Crystal record: Sr2AlNbO6 (P4/mmm)

Sr2AlNbO6 was modelled from Sr2ScNbO6 (P4/mmm; itself made from SrTiO3 by substitution) by replacing Sc by Al.

We optimised the atoms and lattice with plane-wave PBEsol in VASP, keeping the symmetry. For comparison we relaxed it with the machine-learned potential MACE-MPA-0.

Computing times, on virtual CPUs of a shared server
Method | k-points | One run
PBEsol (VASP) | 8×8×4 | 2.8 min on 1 CPU
MACE-MPA-0 | n/a | under 1 s on 1 CPU
One run is the wall time to compute the 10-atom cell from scratch, at fixed geometry with those k-points, plus any analysis of its bands, orbitals and charges, which differs between methods.

A machine-learned potential finds that this structure, once disturbed, distorts and gains at least 19 meV per atom.

The crystal is tetragonal (P4/mmm). Its primitive cell in POSCAR format:
Sr2AlNbO6
1.0
3.9207 0 0
0 3.9207 0
0 0 7.7749
O Al Sr Nb
6 1 2 1
Direct
0 0.5 0
0.5 0 0
0.5 0.5 0.7509
0 0.5 0.5
0.5 0 0.5
0.5 0.5 0.2491
0.5 0.5 0
0 0 0.7824
0 0 0.2176
0.5 0.5 0.5

Nb has 6 O at 1.95 to 1.96 Å; Al has 6 O at 1.94 to 1.96 Å.

Property | Method and value
Band gap (eV) | PBEsol gives 0.48
Formation energy (eV/atom) | PBEsol gives −3.091, MACE-MPA-0 gives −3.055
Volume per atom (Å³) | PBEsol gives 11.95, MACE-MPA-0 gives 12.52
Bulk modulus (GPa) | MACE-MPA-0 gives 158

In PBEsol the gap is indirect; the valence edge is mainly O p; the conduction edge is mainly Nb d.

At 0 K, MACE-MPA-0 finds it unstable, with imaginary vibration in a supercell of 40 atoms (down to 169i cm⁻¹).